Relaxed structures: Mg4GeSiO8

In Mg4GeSiO8, every Mg atom was replaced by Zn or Cd. Each began in the structure of Mg4GeSiO8, and the atoms and the lattice relaxed within its symmetry.

Mg4GeSiO8 (P3m1), relaxed in PBEsol+D3(BJ) (Quantum ESPRESSO):
{"group": "P3m1", "cell": {"a": 5.915, "c": 4.85}, "sites": [["Ge", "1c", "2/3", "1/3", 0.0626], ["Mg", "1a", 0, 0, 0.0055], ["Mg", "3d", 0.0036, 0.5018, 0.4972], ["O", "1b", "1/3", "2/3", 0.2639], ["O", "1c", "2/3", "1/3", 0.7071], ["O", "3d", 0.1875, 0.375, 0.7792], ["O", "3d", 0.3585, 0.1793, 0.2344], ["Si", "1b", "1/3", "2/3", 0.9283]]}

Mg4GeSiO8 (P3m1), relaxed in AM05 (SIESTA):
{"group": "P3m1", "cell": {"a": 6.022, "c": 4.899}, "sites": [["Ge", "1c", "2/3", "1/3", 0.0616], ["Mg", "1a", 0, 0, 0.0077], ["Mg", "3d", 0.0039, 0.5019, 0.4971], ["O", "1b", "1/3", "2/3", 0.2626], ["O", "1c", "2/3", "1/3", 0.7051], ["O", "3d", 0.189, 0.378, 0.7791], ["O", "3d", 0.3608, 0.1804, 0.2355], ["Si", "1b", "1/3", "2/3", 0.9278]]}

Zn4GeSiO8 (P3m1), unstable to distortion according to a learned potential, relaxed in AM05 (SIESTA):
{"group": "P3m1", "cell": {"a": 5.989, "c": 4.948}, "sites": [["Ge", "1c", "2/3", "1/3", 0.0582], ["O", "1b", "1/3", "2/3", 0.2615], ["O", "1c", "2/3", "1/3", 0.703], ["O", "3d", 0.1869, 0.3738, 0.7855], ["O", "3d", 0.3583, 0.1791, 0.2309], ["Si", "1b", "1/3", "2/3", 0.928], ["Zn", "1a", 0, 0, 0.0121], ["Zn", "3d", 0.0052, 0.5026, 0.496]]}

Cd4GeSiO8 (P3m1), relaxed in PBEsol+D3(BJ) (Quantum ESPRESSO):
{"group": "P3m1", "cell": {"a": 6.371, "c": 5.25}, "sites": [["Cd", "1a", 0, 0, 0.0024], ["Cd", "3d", 0.0055, 0.5027, 0.4973], ["Ge", "1c", "2/3", "1/3", 0.0633], ["O", "1b", "1/3", "2/3", 0.2388], ["O", "1c", "2/3", "1/3", 0.7324], ["O", "3d", 0.1947, 0.3894, 0.8013], ["O", "3d", 0.3742, 0.1871, 0.213], ["Si", "1b", "1/3", "2/3", 0.9284]]}

Cd4GeSiO8 (P3m1), relaxed in AM05 (SIESTA):
{"group": "P3m1", "cell": {"a": 6.478, "c": 5.28}, "sites": [["Cd", "1a", 0, 0, 0.0057], ["Cd", "3d", 0.0057, 0.5028, 0.4969], ["Ge", "1c", "2/3", "1/3", 0.0611], ["O", "1b", "1/3", "2/3", 0.2409], ["O", "1c", "2/3", "1/3", 0.7272], ["O", "3d", 0.1956, 0.3913, 0.8003], ["O", "3d", 0.3758, 0.1879, 0.2151], ["Si", "1b", "1/3", "2/3", 0.9285]]}
